Computed properties of Co7Pd (P-6m2)

The starting structure is a calculated one from the Alexandria database (agm005547968).

Method
PBEsol: plane-wave DFT (GPAW), gave the structure
MACE-MPA-0: machine-learned potential, relaxed for itself
r2SCAN: meta-GGA DFT (VASP), at the PBEsol geometry

Computing times, on virtual CPUs of a shared Intel Xeon server
Method | k-points | One run
PBEsol (GPAW) | 9×9×10 | 3.8 min on 8 CPUs
r2SCAN (VASP) | 9×9×10 | not given
TM (VASP) | 9×9×10 | not given
MACE-MPA-0 | n/a | under 1 s on 1 CPU
PBEsol+DMFT (w2dynamics) | 8×8×8 | not given
One run is the wall time to compute the 8-atom cell from scratch, at fixed geometry with those k-points, plus any analysis of its bands, orbitals and charges, which differs between methods. DMFT's k-points and times are for primitive cells, which can have fewer atoms, and one run covers its bands and all the iterations of its loop.

The density of states is a broadened average over interpolated bands, and can be 20% or more from the value at the Fermi level itself. The spins were started parallel, and another order may lie lower. The k-mesh alone can make changes of about 3% in the density of states, so its trend here is hardly resolved.

Structure
The crystal is hexagonal (P-6m2). Its primitive cell in POSCAR format:
Co7Pd
1.0
2.5142 0 4.3547
-5.0284 0 0
0 -4.0372 0
Co Pd
7 1
Direct
0 0 0
0.5061 0.4939 0
0.9877 0.4939 0
0.5061 0.0123 0
0.8323 0.1677 0.5
0.3354 0.1677 0.5
0.8323 0.6646 0.5
0.3333 0.6667 0.5

Properties
Property | Method and value
Formation energy (eV/atom) | PBEsol gives 0.039, MACE-MPA-0 gives 0.049
Spin moment per atom (μB) | PBEsol gives 1.47, r2SCAN gives 1.61
Volume per atom (Å³) | PBEsol gives 11.05, MACE-MPA-0 gives 11.54
Bulk modulus (GPa) | MACE-MPA-0 gives 191
Density of states at E_F (states/eV per atom) | PBEsol gives 0.84, r2SCAN gives 0.77

It has no band gap in PBEsol, and the states at the Fermi level are mainly Co d. The force field MEAM disagrees on the bulk modulus, giving 242 GPa. Dynamical mean-field theory (PBEsol+DMFT in w2dynamics; U = 7.3 eV and J = 0.88 eV on Co d; U = 5.1 eV and J = 0.7 eV on Pd d) describes the paramagnet at 600 K. Such results depend on U and J. The paramagnet is a Fermi liquid. It has a mass enhancement of 2.4 and unscreened d moments of up to 0.9 μB.

Stability
At 0 K, MACE-MPA-0 finds no imaginary vibration in a supercell of 64 atoms. In PBEsol it is unstable against its elements.